Relaxed structures: Al5BN6

A uniaxial stress strained Al5BN6 along [0001]. Positive strain is tensile. The atoms and the rest of the lattice relaxed, so that the only stress is the imposed one.

Al5BN6 (P31m), relaxed in r2SCAN (VASP):
{"group": "P31m", "cell": {"a": 5.237, "c": 4.828}, "sites": [["Al", "2b", "1/3", "2/3", 0.0005], ["Al", "3c", 0, 0.6777, 0.503], ["B", "1a", 0, 0, 0.995], ["N", "1a", 0, 0, 0.6637], ["N", "2b", "1/3", "2/3", 0.6111], ["N", "3c", 0, 0.7039, 0.1097]]}

Al5BN6 (P31m), +1% uniaxial strain along [0001], relaxed in r2SCAN (VASP):
{"group": "P31m", "cell": {"a": 5.227, "c": 4.876}, "sites": [["Al", "2b", "1/3", "2/3", 0.9988], ["Al", "3c", 0, 0.6777, 0.502], ["B", "1a", 0, 0, 0.9958], ["N", "1a", 0, 0, 0.6646], ["N", "2b", "1/3", "2/3", 0.6122], ["N", "3c", 0, 0.7038, 0.1106]]}

Al5BN6 (P31m), +1% uniaxial strain along [0001], relaxed in PBEsol (VASP):
{"group": "P31m", "cell": {"a": 5.237, "c": 4.88}, "sites": [["Al", "2b", "1/3", "2/3", 0.9995], ["Al", "3c", 0, 0.6784, 0.5018], ["B", "1a", 0, 0, 0.996], ["N", "1a", 0, 0, 0.667], ["N", "2b", "1/3", "2/3", 0.6117], ["N", "3c", 0, 0.706, 0.1098]]}

Al5BN6 (P31m), +2% uniaxial strain along [0001], relaxed in r2SCAN (VASP):
{"group": "P31m", "cell": {"a": 5.218, "c": 4.924}, "sites": [["Al", "2b", "1/3", "2/3", 0.9973], ["Al", "3c", 0, 0.6776, 0.5011], ["B", "1a", 0, 0, 0.9967], ["N", "1a", 0, 0, 0.6653], ["N", "2b", "1/3", "2/3", 0.6131], ["N", "3c", 0, 0.7036, 0.1113]]}

Al5BN6 (P31m), +2% uniaxial strain along [0001], relaxed in PBEsol (VASP):
{"group": "P31m", "cell": {"a": 5.227, "c": 4.929}, "sites": [["Al", "2b", "1/3", "2/3", 0.9979], ["Al", "3c", 0, 0.6784, 0.5009], ["B", "1a", 0, 0, 0.9967], ["N", "1a", 0, 0, 0.6679], ["N", "2b", "1/3", "2/3", 0.6127], ["N", "3c", 0, 0.7058, 0.1105]]}

Al5BN6 (P31m), +3% uniaxial strain along [0001], relaxed in r2SCAN (VASP):
{"group": "P31m", "cell": {"a": 5.21, "c": 4.972}, "sites": [["Al", "2b", "1/3", "2/3", 0.9958], ["Al", "3c", 0, 0.6776, 0.5004], ["B", "1a", 0, 0, 0.9978], ["N", "1a", 0, 0, 0.6658], ["N", "2b", "1/3", "2/3", 0.614], ["N", "3c", 0, 0.7035, 0.1119]]}

Al5BN6 (P31m), +3% uniaxial strain along [0001], relaxed in PBEsol (VASP):
{"group": "P31m", "cell": {"a": 5.218, "c": 4.977}, "sites": [["Al", "2b", "1/3", "2/3", 0.9963], ["Al", "3c", 0, 0.6784, 0.5001], ["B", "1a", 0, 0, 0.9975], ["N", "1a", 0, 0, 0.6687], ["N", "2b", "1/3", "2/3", 0.6137], ["N", "3c", 0, 0.7057, 0.1112]]}

Al5BN6 (P31m), +3% uniaxial strain along [0001], other dimensions held, relaxed in r2SCAN (VASP):
{"group": "P31m", "cell": {"a": 5.237, "c": 4.972}, "sites": [["Al", "2b", "1/3", "2/3", 0.9963], ["Al", "3c", 0, 0.6776, 0.5009], ["B", "1a", 0, 0, 0.9974], ["N", "1a", 0, 0, 0.6654], ["N", "2b", "1/3", "2/3", 0.6136], ["N", "3c", 0, 0.7035, 0.1116]]}

Al5BN6 (P31m), +3% uniaxial strain along [0001], other dimensions held, relaxed in PBEsol (VASP):
{"group": "P31m", "cell": {"a": 5.247, "c": 4.977}, "sites": [["Al", "2b", "1/3", "2/3", 0.9968], ["Al", "3c", 0, 0.6783, 0.5007], ["B", "1a", 0, 0, 0.9972], ["N", "1a", 0, 0, 0.6682], ["N", "2b", "1/3", "2/3", 0.6132], ["N", "3c", 0, 0.7058, 0.1109]]}
